Relaxed structures: Sn4GeSeTe4

In Sn4GeSeTe4, one Sn atom in 12 (site 4 of 4) was replaced by In, Sb or Bi. All runs used one cell of 30 atoms, in which the atoms and the lattice relaxed.

Sn4GeSeTe4 (Cm), relaxed in LDA (VASP):
{"group": "Cm", "cell": {"a": 7.475, "b": 4.314, "c": 17.864, "beta": 98.19}, "sites": [["Ge", "2a", 0.01, 0, 0.0085], ["Se", "2a", 0.1934, 0.5, 0.0934], ["Sn", "2a", 0.1075, 0.5, 0.8112], ["Sn", "2a", 0.2015, 0, 0.6003], ["Sn", "2a", 0.2968, 0.5, 0.3895], ["Sn", "2a", 0.3951, 0, 0.1784], ["Te", "2a", 0.0927, 0, 0.2884], ["Te", "2a", 0.3053, 0, 0.9211], ["Te", "2a", 0.4008, 0.5, 0.71], ["Te", "2a", 0.4968, 0, 0.4992]]}

In substituting for Sn (site 4 of 4) in Sn4GeSeTe4 (Cm), 1 in 12, relaxed in PBEsol (our DFT code):
30
Lattice="-6.4984 3.7472 -0.006 -0.0041 -7.5014 -0.006 2.193 1.2661 17.7852" pbc="T T T"
Ge -2.145 -3.771 0.117
Ge -4.338 0.027 0.117
Ge -0.022 -0.013 0.128
Se -4.328 -2.499 1.662
Se 0.005 -2.503 1.657
Se -2.165 1.256 1.657
Sn 0.014 -5.006 3.168
Sn -2.187 -1.263 3.169
Sn -4.329 2.515 3.168
Te -2.159 -3.748 5.129
Te -4.325 0.004 5.129
Te 0.011 0.006 5.139
Sn -4.315 -2.491 6.936
Sn -0.002 -2.492 6.94
Sn -2.159 1.244 6.94
Te 0.01 -4.988 8.876
Te -2.158 -1.246 8.861
Te -4.314 2.503 8.876
Sn -2.156 -3.754 10.701
Sn -4.329 0.01 10.701
Sn 0.018 0.01 10.7
Te -4.33 -2.5 12.591
Te 0.031 -2.499 12.602
Te -2.148 1.276 12.602
Sn 0.018 -4.996 14.413
In -2.145 -1.238 14.427
Sn -4.317 2.513 14.413
Te -2.14 -3.738 16.364
Te -4.307 0.016 16.364
Te 0.032 0.019 16.377

In substituting for Sn (site 4 of 4) in Sn4GeSeTe4 (Cm), 1 in 12, relaxed in r2SCAN (our DFT code):
30
Lattice="-6.55 3.777 -0.0025 -0.004 -7.561 -0.0025 2.1947 1.2671 18.4978" pbc="T T T"
Ge -2.176 -3.785 0
Ge -4.366 0.008 0
Se -4.363 -2.519 1.867
Se -0.002 -2.521 1.871
Se -2.184 1.259 1.871
Sn 0.006 -5.036 3.257
Sn -2.187 -1.262 3.265
Sn -4.358 2.523 3.257
Te -2.185 -3.782 5.463
Te -4.367 -0.001 5.463
Te 0.006 0.003 5.473
Sn -4.354 -2.514 7.162
Sn -0.006 -2.513 7.158
Sn -2.179 1.252 7.158
Te 0.002 -5.038 9.334
Te -2.185 -1.262 9.314
Te -4.362 2.521 9.334
Sn -2.181 -3.786 11.041
Sn -4.369 0.004 11.041
Sn 0.01 0.006 11.038
Te -4.381 -2.529 13.158
Te 0.02 -2.528 13.166
Te -2.18 1.282 13.166
Sn 0.004 -5.038 14.832
Sn -4.361 2.523 14.832
In -2.178 -1.258 14.937
Te -2.176 -3.762 17.06
Te -4.346 -0.004 17.06
Te 0 0 17.07
Ge 2.189 1.264 18.496

Sb substituting for Sn (site 4 of 4) in Sn4GeSeTe4 (Cm), 1 in 12, relaxed in PBEsol (our DFT code):
30
Lattice="-6.4505 3.6837 0.0268 -0.0351 -7.4281 0.0268 2.0474 1.1821 18.0803" pbc="T T T"
Ge -6.455 -3.727 0.204
Ge -2.151 -3.721 0.176
Ge -4.298 -0.002 0.176
Se -4.347 -2.51 1.711
Se -0.028 -2.495 1.672
Se -2.175 1.223 1.672
Sn -0.04 -4.963 3.249
Sn -4.318 2.447 3.249
Sn -2.173 -1.254 3.253
Te -2.217 -3.744 5.244
Te -4.351 -0.048 5.244
Te -0.043 -0.025 5.22
Sn -4.362 -2.519 7.067
Sn -0.056 -2.498 7.055
Sn -2.192 1.2 7.055
Te -0.091 -4.989 9.07
Te -2.223 -1.283 9.061
Te -4.366 2.416 9.07
Sn -2.237 -3.777 10.883
Sn -4.389 -0.049 10.883
Sn -0.073 -0.042 10.851
Te -4.385 -2.532 12.941
Te -0.109 -2.519 12.877
Te -2.236 1.165 12.877
Sn -0.111 -5.001 14.715
Sb -2.252 -1.3 14.686
Sn -4.387 2.405 14.715
Te -2.282 -3.765 16.695
Te -4.402 -0.094 16.695
Te -0.138 -0.08 16.654

Sb substituting for Sn (site 4 of 4) in Sn4GeSeTe4 (Cm), 1 in 12, relaxed in r2SCAN (our DFT code) (doubtful: the cells may differ in a second way, such as a distortion that only some of them made, so their differences needn't come from the stated change):
30
Lattice="-6.7317 3.7469 0.0621 -0.1209 -7.7033 0.0621 2.0142 1.1629 17.808" pbc="T T T"
Ge -6.52 -3.764 0.201
Ge -2.021 -3.744 0.159
Ge -4.253 0.122 0.159
Se -0.254 -2.7 1.712
Se -2.465 1.13 1.712
Se -4.77 -2.754 1.795
Sn -2.235 -1.29 3.24
Sn -0.038 -5.108 3.252
Sn -4.442 2.521 3.252
Te -0.228 -0.132 5.215
Te -2.553 -4.017 5.26
Te -4.755 -0.203 5.26
Sn -4.607 -2.66 7.034
Sn -0.11 -2.593 6.989
Sn -2.301 1.201 6.989
Te -0.358 -5.302 9
Te -2.55 -1.472 8.979
Te -4.771 2.341 9
Sn -0.089 -0.051 10.715
Sn -2.432 -3.973 10.768
Sn -4.656 -0.12 10.768
Te -0.33 -2.759 12.693
Te -2.555 1.094 12.693
Te -4.833 -2.79 12.781
Sn -0.155 -5.194 14.491
Sb -2.336 -1.349 14.497
Sn -4.576 2.463 14.491
Te -2.633 -4.044 16.426
Te -4.819 -0.259 16.426
Te -0.377 -0.218 16.377

Bi substituting for Sn (site 4 of 4) in Sn4GeSeTe4 (Cm), 1 in 12, relaxed in PBEsol (our DFT code):
30
Lattice="-6.4569 3.6833 0.0284 -0.0386 -7.4334 0.0284 2.0443 1.1803 18.1326" pbc="T T T"
Ge -6.437 -3.716 0.237
Ge -2.172 -3.71 0.206
Ge -4.299 -0.026 0.206
Se -4.355 -2.514 1.731
Se -0.034 -2.5 1.69
Se -2.182 1.221 1.69
Sn -0.052 -4.961 3.273
Sn -2.167 -1.251 3.273
Sn -4.322 2.435 3.273
Te -0.047 -0.027 5.235
Te -2.227 -3.748 5.259
Te -4.359 -0.055 5.259
Sn -4.375 -2.526 7.09
Sn -0.055 -2.505 7.068
Sn -2.197 1.205 7.068
Te -0.098 -4.995 9.087
Te -2.231 -1.288 9.058
Te -4.375 2.413 9.087
Sn -2.247 -3.763 10.894
Sn -4.382 -0.064 10.894
Sn -0.086 -0.05 10.861
Te -4.435 -2.561 12.944
Te -0.084 -2.542 12.883
Te -2.244 1.199 12.883
Sn -0.117 -5.007 14.746
Bi -2.254 -1.301 14.745
Sn -4.395 2.402 14.746
Te -0.121 -0.07 16.735
Te -2.296 -3.798 16.774
Te -4.437 -0.089 16.774

Bi substituting for Sn (site 4 of 4) in Sn4GeSeTe4 (Cm), 1 in 12, relaxed in LDA (VASP):
30
Lattice="-6.4188 3.6562 0.0276 -0.043 -7.387 0.0276 2.0361 1.1756 17.9902" pbc="T T T"
Ge -2.174 -3.699 0.217
Ge -4.29 -0.033 0.217
Ge -6.431 -3.713 0.251
Se -4.323 -2.496 1.715
Se -0.026 -2.476 1.67
Se -2.157 1.215 1.67
Sn -0.056 -4.936 3.256
Sn -2.163 -1.249 3.257
Sn -4.302 2.419 3.256
Te -2.208 -3.722 5.207
Te -4.327 -0.051 5.207
Te -0.039 -0.023 5.181
Sn -4.352 -2.513 7.043
Sn -0.054 -2.488 7.023
Sn -2.182 1.197 7.023
Te -0.093 -4.96 9.003
Te -2.213 -1.278 8.973
Te -4.342 2.399 9.003
Sn -2.236 -3.739 10.816
Sn -4.356 -0.067 10.816
Sn -0.085 -0.049 10.785
Te -4.411 -2.547 12.824
Te -0.077 -2.523 12.766
Te -2.224 1.195 12.766
Sn -0.124 -4.977 14.639
Bi -2.249 -1.298 14.635
Sn -4.372 2.381 14.639
Te -2.281 -3.777 16.635
Te -4.412 -0.087 16.635
Te -0.11 -0.064 16.594

Bi substituting for Sn (site 4 of 4) in Sn4GeSeTe4 (Cm), 1 in 12, relaxed in r2SCAN (our DFT code) (doubtful: the cells may differ in a second way, such as a distortion that only some of them made, so their differences needn't come from the stated change):
30
Lattice="-6.7535 3.7654 0.0614 -0.1158 -7.7314 0.0614 2.0212 1.1669 17.7828" pbc="T T T"
Ge -6.539 -3.775 0.219
Ge -2.029 -3.721 0.182
Ge -4.237 0.104 0.182
Se -0.245 -2.697 1.728
Se -2.458 1.136 1.728
Se -4.766 -2.752 1.798
Sn -0.024 -5.115 3.237
Sn -2.232 -1.289 3.233
Sn -4.442 2.537 3.237
Te -0.217 -0.125 5.207
Te -2.551 -4.029 5.252
Te -4.765 -0.195 5.252
Sn -4.626 -2.671 7
Sn -0.095 -2.601 6.956
Sn -2.301 1.218 6.956
Te -0.354 -5.321 8.977
Te -2.55 -1.472 8.966
Te -4.785 2.354 8.977
Sn -2.433 -3.974 10.726
Sn -4.658 -0.12 10.726
Sn -0.114 -0.066 10.664
Te -0.323 -2.793 12.657
Te -2.58 1.117 12.657
Te -4.861 -2.807 12.769
Sn -0.17 -5.224 14.479
Bi -2.384 -1.376 14.475
Sn -4.609 2.465 14.479
Te -2.653 -4.074 16.428
Te -4.854 -0.261 16.428
Te -0.335 -0.193 16.399
